Relaxed structures: CaIrCoSi2

One point defect at a time was put into CaIrCoSi2: Si vacancy; Ca-on-Ir antisite; O interstitial. The perfect cell has 25 atoms. Its lattice was held, and the atoms relaxed.

CaIrCoSi2 (I-4m2), relaxed in r2SCAN+rVV10:
{"group": "I-4m2", "cell": {"a": 3.969, "c": 9.95}, "sites": [["Ca", "2a", 0, 0, 0], ["Co", "2c", 0, 0.5, 0.25], ["Ir", "2d", 0, 0.5, 0.75], ["Si", "4e", 0, 0, 0.3722]]}

A neutral Si vacancy in CaIrCoSi2 (I-4m2), 25-atom cell, relaxed in r2SCAN:
24
Lattice="5.9682 1.9894 4.9924 1.9894 -5.9682 -4.9924 5.9682 1.9894 -4.9924" pbc="T T T"
Co 5.994 -3.955 -7.451
Ir 7.958 -1.989 -7.5
Ca 5.93 -1.972 -4.979
Ca 9.986 -2.007 -4.979
Si 3.972 -3.99 -3.709
Si 7.942 -3.975 -3.694
Si 7.974 -0.003 -3.694
Si 11.944 0.011 -3.709
Si 3.979 0 -3.557
Co 7.949 1.981 -2.579
Ir 5.949 -4.089 -2.517
Co 3.953 -2.014 -2.459
Co 7.958 -1.989 -2.507
Ir 5.993 -0.029 -2.453
Ir 9.966 0.11 -2.517
Si 5.972 -2.078 -1.326
Si 1.951 -1.997 -1.29
Si 9.943 -1.901 -1.326
Si 6.007 1.997 -1.29
Ca 3.979 0 -0.02
Ca 8 0.047 -0.019
Ca 11.895 3.932 -0.019
Co 5.977 0.008 2.414
Ir 7.933 2.019 2.54

A neutral Si vacancy in CaIrCoSi2 (I-4m2), 25-atom cell, relaxed in PBEsol:
24
Lattice="5.9334 1.9778 4.9697 1.9778 -5.9334 -4.9697 5.9334 1.9778 -4.9697" pbc="T T T"
Ir 7.911 -1.978 -7.471
Co 5.957 -3.929 -7.426
Ca 5.909 -1.97 -4.945
Ca 9.913 -1.986 -4.945
Si 3.956 -3.959 -3.713
Si 7.885 -3.949 -3.685
Si 7.937 -0.006 -3.685
Si 11.866 0.003 -3.713
Si 3.956 0 -3.585
Co 7.908 1.972 -2.558
Ir 5.909 -4.144 -2.467
Co 3.932 -2.004 -2.456
Co 7.911 -1.978 -2.495
Ir 9.913 0.189 -2.467
Ir 5.955 -0.036 -2.449
Si 5.935 -2.091 -1.32
Si 1.946 -1.983 -1.273
Si 9.887 -1.865 -1.32
Si 5.965 1.983 -1.273
Ca 3.956 0 -0.037
Ca 7.938 0.041 -0.013
Ca 11.84 3.914 -0.013
Co 5.936 0.005 2.412
Ir 7.89 2.014 2.521

A neutral Si vacancy in CaIrCoSi2 (I-4m2), 25-atom cell, relaxed in r2SCAN+rVV10:
24
Lattice="5.9531 1.9844 4.9751 1.9844 -5.9531 -4.9751 5.9531 1.9844 -4.9751" pbc="T T T"
Ir 7.937 -1.984 -7.475
Co 5.979 -3.945 -7.428
Ca 5.918 -1.969 -4.96
Ca 9.957 -2 -4.96
Si 3.963 -3.978 -3.703
Si 7.919 -3.965 -3.684
Si 7.956 -0.004 -3.684
Si 11.911 0.01 -3.703
Si 3.969 0 -3.563
Co 7.932 1.977 -2.565
Ir 5.933 -4.097 -2.497
Co 3.943 -2.009 -2.453
Co 7.937 -1.984 -2.498
Ir 9.942 0.129 -2.497
Ir 5.976 -0.031 -2.448
Si 5.957 -2.077 -1.319
Si 1.948 -1.992 -1.281
Si 9.918 -1.892 -1.319
Si 5.99 1.992 -1.281
Ca 3.969 0 -0.024
Ca 7.976 0.046 -0.018
Ca 11.868 3.923 -0.018
Co 5.958 0.007 2.411
Ir 7.915 2.015 2.528

A neutral Ca-on-Ir antisite in CaIrCoSi2 (I-4m2), 25-atom cell, relaxed in r2SCAN:
{"group": "I-4", "cell": {"a": 8.897, "c": 9.985}, "sites": [["Ca", "2a", 0, 0, 0], ["Ca", "2c", 0, 0.5, 0.25], ["Ca", "8g", 0.0968, 0.7977, 0.7455], ["Co", "2b", 0, 0, 0.5], ["Co", "8g", 0.0978, 0.3019, 0.9974], ["Ir", "8g", 0.1017, 0.3001, 0.5022], ["Si", "4f", 0, 0.5, 0.6233], ["Si", "8g", 0.1004, 0.795, 0.3824], ["Si", "8g", 0.1086, 0.782, 0.1376]]}

A neutral Ca-on-Ir antisite in CaIrCoSi2 (I-4m2), 25-atom cell, relaxed in PBEsol:
{"group": "I-4", "cell": {"a": 8.845, "c": 9.939}, "sites": [["Ca", "2a", 0, 0, 0], ["Ca", "2c", 0, 0.5, 0.25], ["Ca", "8g", 0.0968, 0.7982, 0.7453], ["Co", "2b", 0, 0, 0.5], ["Co", "8g", 0.0976, 0.3013, 0.997], ["Ir", "8g", 0.1023, 0.3004, 0.5028], ["Si", "4f", 0, 0.5, 0.6248], ["Si", "8g", 0.0998, 0.7945, 0.3816], ["Si", "8g", 0.108, 0.7828, 0.1384]]}

A neutral Ca-on-Ir antisite in CaIrCoSi2 (I-4m2), 25-atom cell, relaxed in r2SCAN+rVV10:
{"group": "I-4", "cell": {"a": 8.874, "c": 9.95}, "sites": [["Ca", "2b", 0, 0, 0.5], ["Ca", "2d", 0, 0.5, 0.75], ["Ca", "8g", 0.0969, 0.798, 0.2456], ["Co", "2a", 0, 0, 0], ["Co", "8g", 0.0978, 0.3018, 0.4974], ["Ir", "8g", 0.1017, 0.3002, 0.0024], ["Si", "4f", 0, 0.5, 0.1239], ["Si", "8g", 0.1003, 0.7951, 0.882], ["Si", "8g", 0.1085, 0.7821, 0.6378]]}

A neutral O interstitial in CaIrCoSi2 (I-4m2), 25-atom cell, relaxed in r2SCAN:
26
Lattice="5.9682 1.9894 4.9924 1.9894 -5.9682 -4.9924 5.9682 1.9894 -4.9924" pbc="T T T"
Co 5.972 -3.963 -7.473
Ir 7.956 -1.961 -7.485
Si 7.967 -3.951 -6.275
O 5.968 0 -5.715
Ca 9.947 -1.989 -4.993
Ca 1.987 -5.884 -4.939
Ca 5.97 -2.073 -4.939
Si 3.979 -3.979 -3.69
Si 7.958 -3.968 -3.744
Si 11.937 -0.011 -3.744
Si 3.957 0.005 -3.638
Si 7.98 -0.005 -3.638
Ir 5.97 -4.007 -2.493
Co 3.974 -1.989 -2.487
Co 7.954 -2.005 -2.48
Ir 9.975 0.008 -2.472
Co 7.962 1.989 -2.487
Ir 5.968 0 -2.438
Si 5.959 -2.017 -1.282
Si 9.947 -1.989 -1.272
Si 1.893 -1.991 -1.241
Si 10.043 1.991 -1.241
Ca 3.956 -0.015 0
Ca 7.98 0.015 0
Co 5.968 0 2.301
Ir 7.93 1.981 2.521

A neutral O interstitial in CaIrCoSi2 (I-4m2), 25-atom cell, relaxed in PBEsol:
26
Lattice="5.9334 1.9778 4.9697 1.9778 -5.9334 -4.9697 5.9334 1.9778 -4.9697" pbc="T T T"
Ir 7.91 -1.949 -7.451
Co 5.938 -3.941 -7.441
Si 7.922 -3.929 -6.234
O 5.933 0 -5.66
Ca 9.889 -1.978 -4.969
Ca 1.975 -5.842 -4.922
Ca 5.936 -2.069 -4.922
Si 3.956 -3.956 -3.69
Si 7.912 -3.945 -3.737
Si 11.866 -0.01 -3.737
Si 3.934 0.004 -3.645
Si 7.932 -0.004 -3.645
Ir 5.935 -3.984 -2.482
Co 3.95 -1.977 -2.477
Co 7.906 -1.993 -2.472
Ir 9.915 0.008 -2.462
Co 7.917 1.977 -2.477
Ir 5.933 0 -2.43
Si 5.922 -2.005 -1.264
Si 9.889 -1.978 -1.254
Si 1.901 -1.978 -1.22
Si 9.966 1.978 -1.22
Ca 3.936 -0.013 0
Ca 7.93 0.013 0
Co 5.933 0 2.303
Ir 7.885 1.97 2.508

A neutral O interstitial in CaIrCoSi2 (I-4m2), 25-atom cell, relaxed in r2SCAN+rVV10:
26
Lattice="5.9531 1.9844 4.9751 1.9844 -5.9531 -4.9751 5.9531 1.9844 -4.9751" pbc="T T T"
Ir 7.935 -1.956 -7.459
Co 5.957 -3.953 -7.448
Si 7.947 -3.941 -6.249
O 5.953 0 -5.69
Ca 9.922 -1.984 -4.976
Ca 1.982 -5.867 -4.922
Ca 5.956 -2.07 -4.922
Si 3.969 -3.969 -3.682
Si 7.938 -3.959 -3.735
Si 11.906 -0.01 -3.735
Si 3.946 0.004 -3.633
Si 7.961 -0.004 -3.633
Ir 5.955 -3.997 -2.484
Co 3.963 -1.984 -2.478
Co 7.933 -2 -2.473
Ir 9.95 0.008 -2.463
Co 7.943 1.984 -2.478
Ir 5.953 0 -2.432
Si 5.944 -2.012 -1.274
Si 9.922 -1.984 -1.263
Si 1.893 -1.986 -1.23
Si 10.013 1.986 -1.23
Ca 3.947 -0.015 0
Ca 7.959 0.015 0
Co 5.953 0 2.295
Ir 7.909 1.976 2.512
